Relaxed structures: Ti5Ru4Cu

One point defect at a time was put into Ti5Ru4Cu: Ti vacancy (next to 8 Ru); Ru vacancy; N interstitial. The perfect cell has 30 atoms. Its lattice was held, and the atoms relaxed.

A neutral Ti vacancy (next to 8 Ru) in Ti5Ru4Cu (P4/m), 30-atom cell, relaxed in r2SCAN:
{"group": "P4/m", "cell": {"a": 6.839, "c": 9.227}, "sites": [["Cu", "1b", 0, 0, 0.5], ["Cu", "2g", 0, 0, 0.16], ["Ru", "4k", 0.2009, 0.3989, 0.5], ["Ru", "8l", 0.1954, 0.3942, 0.1678], ["Ti", "2h", 0.5, 0.5, 0.3246], ["Ti", "4j", 0.1123, 0.6904, 0], ["Ti", "8l", 0.0991, 0.6976, 0.3317]]}

A neutral Ti vacancy (next to 8 Ru) in Ti5Ru4Cu (P4/m), 30-atom cell, relaxed in PBEsol:
{"group": "P4/m", "cell": {"a": 6.795, "c": 9.163}, "sites": [["Cu", "1b", 0, 0, 0.5], ["Cu", "2g", 0, 0, 0.1598], ["Ru", "4k", 0.2007, 0.3992, 0.5], ["Ru", "8l", 0.1965, 0.395, 0.1671], ["Ti", "2h", 0.5, 0.5, 0.3246], ["Ti", "4j", 0.1115, 0.6906, 0], ["Ti", "8l", 0.0998, 0.6973, 0.3317]]}

A neutral Ru vacancy in Ti5Ru4Cu (P4/m), 30-atom cell, relaxed in r2SCAN:
29
Lattice="6.8393 0 0 0 6.8393 0 0 0 9.2266" pbc="T T T"
Ti 2.124 0.702 0.036
Ti 6.115 2.061 0.018
Ti 3.429 3.366 0.043
Ti 4.75 6.181 0.014
Ru 1.332 2.715 1.538
Ru 5.469 4.14 1.538
Ru 2.709 5.464 1.538
Cu 0.055 6.825 1.538
Ti 2.124 0.702 3.04
Ti 3.429 3.366 3.033
Ti 6.115 2.061 3.058
Ti 0.688 4.775 3.095
Ti 4.75 6.181 3.062
Cu 0.022 0.018 4.592
Ru 4.111 1.366 4.61
Ru 1.349 2.716 4.603
Ru 5.469 4.126 4.602
Ru 2.727 5.466 4.605
Ti 2.044 0.684 6.151
Ti 6.15 2.053 6.151
Ti 3.414 3.429 6.151
Ti 0.684 4.788 6.151
Ti 4.796 6.155 6.151
Cu 0.022 0.018 7.71
Ru 4.111 1.366 7.692
Ru 1.349 2.716 7.699
Ru 5.469 4.126 7.7
Ru 2.727 5.466 7.697
Ti 0.688 4.775 9.207

A neutral Ru vacancy in Ti5Ru4Cu (P4/m), 30-atom cell, relaxed in PBEsol:
29
Lattice="6.7948 0 0 0 6.7948 0 0 0 9.1629" pbc="T T T"
Ti 2.115 0.697 0.037
Ti 6.069 2.046 0.026
Ti 3.404 3.347 0.041
Ti 4.722 6.146 0.02
Ru 1.319 2.698 1.527
Ru 5.434 4.118 1.527
Ru 2.692 5.425 1.527
Cu 0.058 6.779 1.527
Ti 2.115 0.697 3.017
Ti 6.069 2.046 3.029
Ti 3.404 3.347 3.013
Ti 4.722 6.146 3.034
Ti 0.683 4.74 3.073
Cu 0.026 0.022 4.541
Ru 4.083 1.356 4.581
Ru 1.339 2.699 4.571
Ru 5.433 4.097 4.57
Ru 2.712 5.43 4.573
Ti 2.033 0.68 6.109
Ti 6.109 2.04 6.109
Ti 3.392 3.405 6.109
Ti 0.68 4.756 6.109
Ti 4.764 6.112 6.109
Ru 4.083 1.356 7.636
Ru 1.339 2.699 7.646
Ru 5.433 4.097 7.647
Ru 2.712 5.43 7.645
Cu 0.026 0.022 7.676
Ti 0.683 4.74 9.144

A neutral N interstitial in Ti5Ru4Cu (P4/m), 30-atom cell, relaxed in r2SCAN:
31
Lattice="6.8393 0 0 0 6.8393 0 0 0 9.2266" pbc="T T T"
Ti 1.946 0.656 0.078
Ti 0.653 4.893 0.087
Cu 6.429 0.241 1.538
Ru 4.067 1.368 1.538
Ru 1.346 2.759 1.538
Ru 5.493 4.063 1.538
Ru 3.001 5.335 1.538
N 1.243 6.229 1.538
Ti 1.946 0.656 2.998
Ti 0.653 4.893 2.989
Ti 6.124 2.149 3.125
Ti 3.378 3.379 3.086
Ti 4.724 6.154 3.139
Ru 4.068 1.376 4.627
Ru 1.33 2.747 4.619
Ru 5.444 4.132 4.629
Ru 2.7 5.479 4.617
Cu 6.804 0.028 4.697
Ti 2.027 0.702 6.151
Ti 6.121 2.084 6.151
Ti 3.372 3.423 6.151
Ti 0.659 4.801 6.151
Ti 4.748 6.179 6.151
Cu 6.804 0.028 7.606
Ru 4.068 1.376 7.676
Ru 1.33 2.747 7.684
Ru 5.444 4.132 7.673
Ru 2.7 5.479 7.685
Ti 6.124 2.149 9.177
Ti 3.378 3.379 9.216
Ti 4.724 6.154 9.163

A neutral N interstitial in Ti5Ru4Cu (P4/m), 30-atom cell, relaxed in PBEsol:
31
Lattice="6.7948 0 0 0 6.7948 0 0 0 9.1629" pbc="T T T"
Ti 1.936 0.652 0.078
Ti 0.652 4.86 0.086
Cu 6.383 0.238 1.527
Ru 4.04 1.36 1.527
Ru 1.334 2.743 1.527
Ru 5.453 4.04 1.527
Ru 2.983 5.299 1.527
N 1.236 6.189 1.527
Ti 1.936 0.652 2.976
Ti 0.652 4.86 2.968
Ti 6.083 2.138 3.103
Ti 3.355 3.354 3.068
Ti 4.693 6.113 3.121
Ru 4.04 1.366 4.594
Ru 1.322 2.729 4.587
Ru 5.409 4.104 4.599
Ru 2.682 5.441 4.586
Cu 6.76 0.032 4.658
Ti 2.017 0.695 6.109
Ti 6.083 2.075 6.109
Ti 3.349 3.399 6.109
Ti 0.656 4.771 6.109
Ti 4.716 6.136 6.109
Cu 6.76 0.032 7.559
Ru 4.04 1.366 7.623
Ru 1.322 2.729 7.63
Ru 5.409 4.104 7.619
Ru 2.682 5.441 7.631
Ti 6.083 2.138 9.114
Ti 3.355 3.354 9.149
Ti 4.693 6.113 9.096
